Relaxed structures: Mn2FeGe

In Mn2FeGe, every Ge atom was replaced by Si, Sn or Pb. Each began in the structure of Mn2FeGe, and the atoms and the lattice relaxed within its symmetry.

Mn2FeGe (F-43m), spin-polarized, relaxed in r2SCAN:
{"group": "F-43m", "cell": {"a": 5.866}, "sites": [["Fe", "4b", 0, 0, 0.5], ["Ge", "4d", 0.25, 0.25, 0.75], ["Mn", "4a", 0, 0, 0], ["Mn", "4c", 0.25, 0.25, 0.25]]}

Mn2FeGe (F-43m), spin-polarized, relaxed in r2SCAN+rVV10:
{"group": "F-43m", "cell": {"a": 5.844}, "sites": [["Fe", "4b", 0, 0, 0.5], ["Ge", "4d", 0.25, 0.25, 0.75], ["Mn", "4a", 0, 0, 0], ["Mn", "4c", 0.25, 0.25, 0.25]]}

Mn2FeGe (F-43m), spin-polarized, relaxed in HSE06 (doubtful):
{"group": "F-43m", "cell": {"a": 6.226}, "sites": [["Fe", "4b", 0, 0, 0.5], ["Ge", "4d", 0.25, 0.25, 0.75], ["Mn", "4a", 0, 0, 0], ["Mn", "4c", 0.25, 0.25, 0.25]]}

Mn2FeGe (F-43m), spin-polarized, relaxed in HSE03 (doubtful):
{"group": "F-43m", "cell": {"a": 6.224}, "sites": [["Fe", "4b", 0, 0, 0.5], ["Ge", "4d", 0.25, 0.25, 0.75], ["Mn", "4a", 0, 0, 0], ["Mn", "4c", 0.25, 0.25, 0.25]]}

Mn2FeSi (F-43m), spin-polarized, not the ground state, relaxed in PBEsol (doubtful):
{"group": "F-43m", "cell": {"a": 5.532}, "sites": [["Fe", "4b", 0, 0, 0.5], ["Mn", "4a", 0, 0, 0], ["Mn", "4c", 0.25, 0.25, 0.25], ["Si", "4d", 0.25, 0.25, 0.75]]}

Mn2FeSi (F-43m), spin-polarized, not the ground state, relaxed in r2SCAN+rVV10:
{"group": "F-43m", "cell": {"a": 5.75}, "sites": [["Fe", "4b", 0, 0, 0.5], ["Mn", "4a", 0, 0, 0], ["Mn", "4c", 0.25, 0.25, 0.25], ["Si", "4d", 0.25, 0.25, 0.75]]}

Mn2FeSi (F-43m), spin-polarized, not the ground state, relaxed in HSE06 (doubtful):
{"group": "F-43m", "cell": {"a": 6.089}, "sites": [["Fe", "4b", 0, 0, 0.5], ["Mn", "4a", 0, 0, 0], ["Mn", "4c", 0.25, 0.25, 0.25], ["Si", "4d", 0.25, 0.25, 0.75]]}

Mn2FeSi (F-43m), spin-polarized, not the ground state, relaxed in HSE03 (doubtful):
{"group": "F-43m", "cell": {"a": 6.054}, "sites": [["Fe", "4b", 0, 0, 0.5], ["Mn", "4a", 0, 0, 0], ["Mn", "4c", 0.25, 0.25, 0.25], ["Si", "4d", 0.25, 0.25, 0.75]]}

Mn2FeSn (F-43m), spin-polarized, relaxed in HSE06:
{"group": "F-43m", "cell": {"a": 6.486}, "sites": [["Fe", "4b", 0, 0, 0.5], ["Mn", "4a", 0, 0, 0], ["Mn", "4c", 0.25, 0.25, 0.25], ["Sn", "4d", 0.25, 0.25, 0.75]]}

Mn2FeSn (F-43m), spin-polarized, relaxed in HSE03:
{"group": "F-43m", "cell": {"a": 6.484}, "sites": [["Fe", "4b", 0, 0, 0.5], ["Mn", "4a", 0, 0, 0], ["Mn", "4c", 0.25, 0.25, 0.25], ["Sn", "4d", 0.25, 0.25, 0.75]]}

Mn2FePb (F-43m), spin-polarized, not the ground state, unstable to distortion according to a learned potential, relaxed in PBEsol:
{"group": "F-43m", "cell": {"a": 6.127}, "sites": [["Fe", "4b", 0, 0, 0.5], ["Mn", "4a", 0, 0, 0], ["Mn", "4c", 0.25, 0.25, 0.25], ["Pb", "4d", 0.25, 0.25, 0.75]]}

Mn2FePb (F-43m), spin-polarized, not the ground state, unstable to distortion according to a learned potential, relaxed in r2SCAN+rVV10:
{"group": "F-43m", "cell": {"a": 6.364}, "sites": [["Fe", "4b", 0, 0, 0.5], ["Mn", "4a", 0, 0, 0], ["Mn", "4c", 0.25, 0.25, 0.25], ["Pb", "4d", 0.25, 0.25, 0.75]]}

Mn2FePb (F-43m), spin-polarized, not the ground state, unstable to distortion according to a learned potential, relaxed in HSE06:
{"group": "F-43m", "cell": {"a": 6.686}, "sites": [["Fe", "4b", 0, 0, 0.5], ["Mn", "4a", 0, 0, 0], ["Mn", "4c", 0.25, 0.25, 0.25], ["Pb", "4d", 0.25, 0.25, 0.75]]}

Mn2FePb (F-43m), spin-polarized, not the ground state, unstable to distortion according to a learned potential, relaxed in HSE03:
{"group": "F-43m", "cell": {"a": 6.688}, "sites": [["Fe", "4b", 0, 0, 0.5], ["Mn", "4a", 0, 0, 0], ["Mn", "4c", 0.25, 0.25, 0.25], ["Pb", "4d", 0.25, 0.25, 0.75]]}

Mn2FeSi (F-43m), held on the lattice of Mn2FeGe, spin-polarized, relaxed in r2SCAN:
{"group": "F-43m", "cell": {"a": 5.866}, "sites": [["Fe", "4b", 0, 0, 0.5], ["Mn", "4a", 0, 0, 0], ["Mn", "4c", 0.25, 0.25, 0.25], ["Si", "4d", 0.25, 0.25, 0.75]]}

Mn2FeSi (F-43m), held on the lattice of Mn2FeGe, spin-polarized, relaxed in PBEsol (doubtful):
{"group": "F-43m", "cell": {"a": 5.633}, "sites": [["Fe", "4b", 0, 0, 0.5], ["Mn", "4a", 0, 0, 0], ["Mn", "4c", 0.25, 0.25, 0.25], ["Si", "4d", 0.25, 0.25, 0.75]]}

Mn2FeSi (F-43m), held on the lattice of Mn2FeGe, spin-polarized, relaxed in r2SCAN+rVV10:
{"group": "F-43m", "cell": {"a": 5.844}, "sites": [["Fe", "4b", 0, 0, 0.5], ["Mn", "4a", 0, 0, 0], ["Mn", "4c", 0.25, 0.25, 0.25], ["Si", "4d", 0.25, 0.25, 0.75]]}

Mn2FeSi (F-43m), held on the lattice of Mn2FeGe, spin-polarized, relaxed in HSE06 (doubtful):
{"group": "F-43m", "cell": {"a": 6.226}, "sites": [["Fe", "4b", 0, 0, 0.5], ["Mn", "4a", 0, 0, 0], ["Mn", "4c", 0.25, 0.25, 0.25], ["Si", "4d", 0.25, 0.25, 0.75]]}

Mn2FeSi (F-43m), held on the lattice of Mn2FeGe, spin-polarized, relaxed in HSE03 (doubtful):
{"group": "F-43m", "cell": {"a": 6.225}, "sites": [["Fe", "4b", 0, 0, 0.5], ["Mn", "4a", 0, 0, 0], ["Mn", "4c", 0.25, 0.25, 0.25], ["Si", "4d", 0.25, 0.25, 0.75]]}
